Orthorhombic Cu2HgTiSe2Te2 from first principles

This crystal was built from Cu2HgSnSe2Te2 (Fmm2) by replacing Sn by Ti.

Structure relaxed by r2SCAN in our DFT code. Also run on that structure: the hybrid HSE06 (VASP). Relaxed separately: PBEsol (our DFT code) and the machine-learned potential PET-OMAD-S.

Computing times, on virtual CPUs of a shared AMD EPYC server
Method | k-points | One run
r2SCAN (our DFT code) | 7×7×7 | 2.9 min on 1 CPU
PBEsol (our DFT code) | 7×7×7 | 90 s on 1 CPU
r2SCAN+rVV10 (our DFT code) | 7×7×7 | 1.8 min on 1 CPU
v2-sregTM (VASP) | 7×7×7 | not given
HSE06 (VASP) | 6×6×6 | not given
PET-OMAD-S | n/a | under 1 s on 1 CPU
One run is the wall time to compute the 8-atom cell from scratch, at fixed geometry with those k-points, plus any analysis of its bands, orbitals and charges, which differs between methods. HSE06 (VASP) takes its exact exchange from every second k-point along each axis.

Spin-orbit coupling is left out of the properties listed below, though the crystal holds Hg and Te. The density of states is a broadened average over interpolated bands, and can be 20% or more from the value at the Fermi level itself.

Property | Method and value
Band gap (eV) | r2SCAN gives 0.10, HSE06 gives 0.71, PBEsol gives 0.00
Formation energy (eV/atom) | r2SCAN gives −0.439, PBEsol gives −0.311, PET-OMAD-S gives −0.313
Volume per atom (Å³) | r2SCAN gives 26.04, PBEsol gives 25.24, PET-OMAD-S gives 25.32
Bulk modulus (GPa) | PBEsol gives 61
Density of states at E_F (states/eV per atom) | PBEsol gives 0.10
Shear modulus (GPa) | PBEsol gives 10
Debye temperature from elasticity (K) | PBEsol gives 145
Highest phonon at Γ (cm⁻¹) | r2SCAN gives 313, PBEsol gives 313, PET-OMAD-S gives 312

At 0 K, r2SCAN finds no imaginary vibration at the zone centre, though PET-OMAD-S finds almost no stiffness against one strain.

data_Cu2HgTiSe2Te2
_symmetry_space_group_name_H-M 'Fmm2'
_symmetry_Int_Tables_number 42
_cell_length_a 8.409
_cell_length_b 8.449
_cell_length_c 11.728
_cell_angle_alpha 90
_cell_angle_beta 90
_cell_angle_gamma 90
loop_
_atom_site_label
_atom_site_fract_x
_atom_site_fract_y
_atom_site_fract_z
Cu1 0.25 0.25 0.0024
Se1 0 0.2631 0.1047
Ti1 0 0 0.7205
Te1 0.2743 0 0.3768
Hg1 0 0 0.2435